Relaxed structures: NbVO5

A uniaxial stress strained NbVO5 along [001]. Positive strain is tensile. Indices refer to the conventional cell of the ordered crystal (Cc). The atoms and the rest of the lattice relaxed, so that the only stress is the imposed one.

NbVO5 (Cc), +1.5% uniaxial strain along [001], relaxed in PBE (VASP):
{"group": "Cc", "cell": {"a": 12.394, "b": 4.826, "c": 5.673, "beta": 103.92}, "sites": [["Nb", "4a", 0.3612, 0.2568, 0.241], ["O", "4a", 0.0055, 0.1214, 0.7523], ["O", "4a", 0.111, 0.4427, 0.4948], ["O", "4a", 0.1996, 0.0498, 0.1343], ["O", "4a", 0.2894, 0.4254, 0.8705], ["O", "4a", 0.3881, 0.0557, 0.5211], ["V", "4a", 0.1453, 0.2462, 0.7359]]}

NbVO5 (Cc), +3% uniaxial strain along [001], relaxed in PBE (VASP):
{"group": "Cc", "cell": {"a": 12.351, "b": 4.814, "c": 5.756, "beta": 103.9}, "sites": [["Nb", "4a", 0.3605, 0.2546, 0.2424], ["O", "4a", 0.0056, 0.1233, 0.7526], ["O", "4a", 0.1109, 0.4444, 0.496], ["O", "4a", 0.2002, 0.0474, 0.1363], ["O", "4a", 0.2893, 0.4278, 0.8701], ["O", "4a", 0.3882, 0.0539, 0.518], ["V", "4a", 0.1453, 0.2494, 0.7347]]}

NbVO5 (Cc), +4.5% uniaxial strain along [001], relaxed in PBE (VASP):
{"group": "Cc", "cell": {"a": 12.308, "b": 4.805, "c": 5.84, "beta": 103.86}, "sites": [["Nb", "4a", 0.3599, 0.2519, 0.2443], ["O", "4a", 0.0058, 0.1259, 0.7528], ["O", "4a", 0.1109, 0.4459, 0.4963], ["O", "4a", 0.2009, 0.0448, 0.139], ["O", "4a", 0.2891, 0.4302, 0.8689], ["O", "4a", 0.3883, 0.0524, 0.5158], ["V", "4a", 0.1451, 0.2531, 0.733]]}

NbVO5 (Cc), +4.5% uniaxial strain along [001], other dimensions held, relaxed in PBE (VASP):
{"group": "Cc", "cell": {"a": 12.469, "b": 4.841, "c": 5.84, "beta": 104.52}, "sites": [["Nb", "4a", 0.3607, 0.2528, 0.2432], ["O", "4a", 0.0054, 0.1321, 0.7531], ["O", "4a", 0.1117, 0.4436, 0.497], ["O", "4a", 0.2004, 0.044, 0.139], ["O", "4a", 0.289, 0.4307, 0.8696], ["O", "4a", 0.3867, 0.0521, 0.5146], ["V", "4a", 0.146, 0.2515, 0.7335]]}
